Crystal record: CaPtTe (I41md)

This crystal was built from BaPdTe (I41md) by replacing Pd by Pt, then replacing Ba by Ca.

Method
The geometry is from r2SCAN (our DFT code, 500 eV cutoff) under symmetry constraints. Values from the hybrid HSE06 (our DFT code), PBEsol (our DFT code) and the machine-learned potential PET-OMat-S follow a separate relaxation.

Computing times, on virtual CPUs of a shared AMD EPYC server
Method | k-points | One run
r2SCAN (our DFT code) | 8×8×8 | 68 s on 1 CPU
PBEsol (our DFT code) | 8×8×8 | 40 s on 1 CPU
SCAN+rVV10 (VASP) | 8×8×8 | not given
r2SCAN+SOC (our DFT code) | 8×8×8 | 2.9 min on 2 CPUs
HSE06 (our DFT code) | 8×8×8 | 96 s on 8 CPUs
PET-OMat-S | n/a | under 1 s on 1 CPU
One run is the wall time to compute the 6-atom cell from scratch, at fixed geometry with those k-points, plus any analysis of its bands, orbitals and charges, which differs between methods.

HSE06 tends to make a metal's bands too wide and its moments too large, so a GGA is often nearer to measurement. The density of states is a broadened average over interpolated bands, and can be 20% or more from the value at the Fermi level itself.

Structure
The crystal is tetragonal, I41md (No. 109), with a = 4.312 Å, c = 16.117 Å. Its sites are Pt 4a (0, 0, 0.5769); Te 4a (0, 0, 0.4167); Ca 4a (0, 0, 0.0053).

Properties
Formation energy (eV/atom): r2SCAN gives −1.095, HSE06 gives −1.143, PBEsol gives −0.954, PET-OMat-S gives −0.975
Volume per atom (Å³): r2SCAN gives 24.98, HSE06 gives 25.01, PBEsol gives 24.38, PET-OMat-S gives 25.45
Bulk modulus (GPa): PBEsol gives 76, PET-OMat-S gives 63
Density of states at E_F (states/eV per atom): r2SCAN gives 0.28, HSE06 gives 0.21, PBEsol gives 0.34
Shear modulus (GPa): PBEsol gives 16, PET-OMat-S gives 14
Debye temperature from elasticity (K): PBEsol gives 162, PET-OMat-S gives 150
Highest phonon at Γ (cm⁻¹): r2SCAN gives 194, PBEsol gives 199, PET-OMat-S gives 188

It has no band gap in r2SCAN. It has none in HSE06 either.

Stability
At 0 K, r2SCAN finds no imaginary vibration at the zone centre, though HSE06 finds almost no stiffness against one strain.